Relaxed structures: HfSSe

In HfSSe, one S atom in 9 was replaced by P or Cl. All runs used one cell of 27 atoms, in which the atoms and the lattice relaxed.

P substituting for S in HfSSe (P3m1), 1 in 9, relaxed in PBE+D3(BJ) (VASP):
{"group": "R3m", "cell": {"a": 10.948, "c": 17.582}, "sites": [["Hf", "9b", 0.219, 0.1095, 0.4387], ["Hf", "9b", 0.2221, 0.4442, 0.4401], ["Hf", "9b", 0.2222, 0.4443, 0.7741], ["P", "3a", 0, 0, 0.3553], ["S", "3a", 0, 0, 0.0279], ["S", "3a", 0, 0, 0.6938], ["S", "18c", 0.0007, 0.335, 0.3605], ["Se", "9b", 0.1108, 0.5554, 0.1997], ["Se", "9b", 0.1109, 0.2219, 0.867], ["Se", "9b", 0.111, 0.222, 0.2004]]}
